Relaxed structures: ZrPdIn5

In ZrPdIn5, every Pd atom was replaced by Cu, Ir or Pt. Each began in the structure of ZrPdIn5, and the atoms and the lattice relaxed within its symmetry.

ZrPdIn5 (P4/mmm), relaxed in LDA (VASP):
{"group": "P4/mmm", "cell": {"a": 4.568, "c": 7.057}, "sites": [["In", "1c", 0.5, 0.5, 0], ["In", "4i", 0, 0.5, 0.2894], ["Pd", "1b", 0, 0, 0.5], ["Zr", "1a", 0, 0, 0]]}

ZrCuIn5 (P4/mmm), relaxed in PBEsol (our DFT code):
{"group": "P4/mmm", "cell": {"a": 4.4, "c": 7.689}, "sites": [["Cu", "1b", 0, 0, 0.5], ["In", "1c", 0.5, 0.5, 0], ["In", "4i", 0, 0.5, 0.2982], ["Zr", "1a", 0, 0, 0]]}

ZrCuIn5 (P4/mmm), relaxed in r2SCAN+SOC (our DFT code):
{"group": "P4/mmm", "cell": {"a": 4.434, "c": 7.747}, "sites": [["Cu", "1b", 0, 0, 0.5], ["In", "1c", 0.5, 0.5, 0], ["In", "4i", 0, 0.5, 0.2989], ["Zr", "1a", 0, 0, 0]]}

ZrPtIn5 (P4/mmm), relaxed in PBEsol (our DFT code):
{"group": "P4/mmm", "cell": {"a": 4.604, "c": 7.178}, "sites": [["In", "1c", 0.5, 0.5, 0], ["In", "4i", 0, 0.5, 0.2889], ["Pt", "1b", 0, 0, 0.5], ["Zr", "1a", 0, 0, 0]]}

ZrPtIn5 (P4/mmm), relaxed in LDA (VASP):
{"group": "P4/mmm", "cell": {"a": 4.565, "c": 7.114}, "sites": [["In", "1c", 0.5, 0.5, 0], ["In", "4i", 0, 0.5, 0.2883], ["Pt", "1b", 0, 0, 0.5], ["Zr", "1a", 0, 0, 0]]}

ZrPtIn5 (P4/mmm), relaxed in r2SCAN+SOC (our DFT code):
{"group": "P4/mmm", "cell": {"a": 4.625, "c": 7.255}, "sites": [["In", "1c", 0.5, 0.5, 0], ["In", "4i", 0, 0.5, 0.2902], ["Pt", "1b", 0, 0, 0.5], ["Zr", "1a", 0, 0, 0]]}
